Relaxed structures: HgZn3SSe3

In HgZn3SSe3, every Hg atom was replaced by Be or Cd. Each began in the structure of HgZn3SSe3, and the atoms and the lattice relaxed within its symmetry.

BeZn3SSe3 (Cm), relaxed in PBEsol (VASP):
{"group": "Cm", "cell": {"a": 12.764, "b": 3.848, "c": 6.662, "beta": 99.65}, "sites": [["Be", "2a", 0.2528, 0.5, 0.2386], ["S", "2a", 0.3102, 0.5, 0.9568], ["Se", "2a", 0.0609, 0, 0.6901], ["Se", "2a", 0.0753, 0.5, 0.1874], ["Se", "2a", 0.3049, 0, 0.4167], ["Zn", "2a", 0.2537, 0, 0.7618], ["Zn", "2a", 0.4946, 0.5, 0.0069], ["Zn", "2a", 0.4977, 0, 0.4917]]}

CdZn3SSe3 (Cm), relaxed in PBEsol (VASP):
{"group": "Cm", "cell": {"a": 13.327, "b": 3.998, "c": 6.983, "beta": 100.03}, "sites": [["Cd", "2a", 0.2511, 0, 0.7623], ["S", "2a", 0.1868, 0, 0.0804], ["Se", "2a", 0.1795, 0.5, 0.542], ["Se", "2a", 0.4323, 0.5, 0.3052], ["Se", "2a", 0.4507, 0, 0.8192], ["Zn", "2a", 0.0096, 0, 0.0088], ["Zn", "2a", 0.2456, 0.5, 0.2395], ["Zn", "2a", 0.4945, 0, 0.4926]]}
